TaNbW2Se8 (Cmmm)

This crystal was modelled from TaNbW2O8 (Cmmm; itself made from NbO2 by substitution) by replacing O by Se.

Method
We optimised the atoms and lattice with plane-wave LDA in VASP, keeping the symmetry. For comparison we relaxed it with the machine-learned potential PET-OMAD-S.

Computing times, on virtual CPUs of a shared server
Method | k-points | One run
LDA (VASP) | 6×6×5 | 4.2 min on 2 CPUs
PET-OMAD-S | n/a | under 1 s on 1 CPU
One run is the wall time to compute the 12-atom cell from scratch, at fixed geometry with those k-points, plus any analysis of its bands, orbitals and charges, which differs between methods.

A machine-learned potential finds that this structure, once disturbed, distorts and gains at least 32 meV per atom. The density of states is a broadened average over interpolated bands, and can be 20% or more from the value at the Fermi level itself.

Properties
Method | Formation energy (eV/atom) | Volume per atom (Å³) | Density of states within 0.4 eV of E_F (states/eV per atom)
LDA | −0.411 | 21.60 | 0.49
PET-OMAD-S | n/a | 21.80 | n/a

It has no band gap in LDA, and the states at the Fermi level are mainly Se p and W d.

Stability
At 0 K, PET-OMAD-S finds it unstable against strain.

Structure
{"space_group": "Cmmm (No. 65)", "abc_angstrom": [8.746, 8.812, 6.726], "angles": [90, 90, 90], "sites": [["Se", "8o", 0.2858, 0, 0.2494], ["Se", "4i", 0, 0.2179, 0], ["Se", "4j", 0, 0.1943, 0.5], ["Nb", "2b", 0, 0.5, 0], ["Ta", "2c", 0, 0.5, 0.5], ["W", "4k", 0, 0, 0.2164]]}